MgCdSn2O6 (Pmc21)

This crystal was built from MgZnGe2O6 (Pmc21; itself made from MgSiO3 by substitution) by replacing Ge by Sn, then replacing Zn by Cd.

The geometry is from PBE (VASP, 520 eV cutoff) under symmetry constraints. Single-point runs followed with the hybrid HSE06@PBE (GPAW). Values from the machine-learned potential SevenNet-0 follow a separate relaxation.

Computing times, on virtual CPUs of a shared server
Method | k-points | One run
PBE (VASP) | 3×4×4 | not given
r2SCAN (VASP) | 3×4×4 | not given
HSE06@PBE (GPAW) | 2×2×2 | 3.9 min on 6 CPUs
SevenNet-0 | n/a | under 1 s on 1 CPU
One run is the wall time to compute the 20-atom cell from scratch, at fixed geometry with those k-points, plus any analysis of its bands, orbitals and charges, which differs between methods.

A machine-learned potential finds that this structure, once disturbed, distorts and gains at least 9 meV per atom.

The crystal is orthorhombic (Pmc21). Its primitive cell in extended XYZ format, in Å:
20
Lattice="7.9616 0 0 0 5.4527 0 0 0 5.5581" pbc="T T T"
O 5.38 5.041 0.979
O 6.39 2.353 1.734
O 2.581 0.411 3.758
O 1.572 3.1 4.513
O 6.39 3.1 4.513
O 5.38 0.411 3.758
O 1.572 2.353 1.734
O 2.581 5.041 0.979
O 0 4.683 2.468
O 3.981 2.074 0.451
O 0 0.769 5.247
O 3.981 3.379 3.23
Mg 3.981 4.037 5.334
Mg 3.981 1.416 2.555
Cd 0 1.434 3.03
Cd 0 4.018 0.251
Sn 2.042 1.344 5.541
Sn 2.042 4.109 2.762
Sn 5.92 4.109 2.762
Sn 5.92 1.344 5.541

Property | Method and value
Band gap (eV) | PBE gives 1.34, HSE06@PBE gives 2.77
Formation energy (eV/atom) | PBE gives −1.695, SevenNet-0 gives −1.739
Volume per atom (Å³) | PBE gives 12.06, SevenNet-0 gives 12.09
Harmonic-mean electron mass (m_e) | PBE gives 0.201

In PBE the gap is indirect; the valence edge is mainly O p; the conduction edge is mainly Sn s and O s.

At 0 K, SevenNet-0 finds it unstable, with imaginary vibration at the zone centre (down to 90i cm⁻¹).